Relaxed structures: Ta3Co5

In Ta3Co5, every Co atom was replaced by Fe, Ni, Cu or Pt. Each began in the structure of Ta3Co5, and the atoms and the lattice relaxed within its symmetry.

Ta3Cu5 (Cmmm), held on the lattice of Ta3Co5, relaxed in PBEsol (VASP):
{"group": "Cmmm", "cell": {"a": 6.847, "b": 7.737, "c": 3.845}, "sites": [["Cu", "2b", 0, 0.5, 0], ["Cu", "4e", 0.25, 0.25, 0], ["Cu", "4h", 0.226, 0.5, 0.5], ["Ta", "2a", 0, 0, 0], ["Ta", "4j", 0, 0.2407, 0.5]]}
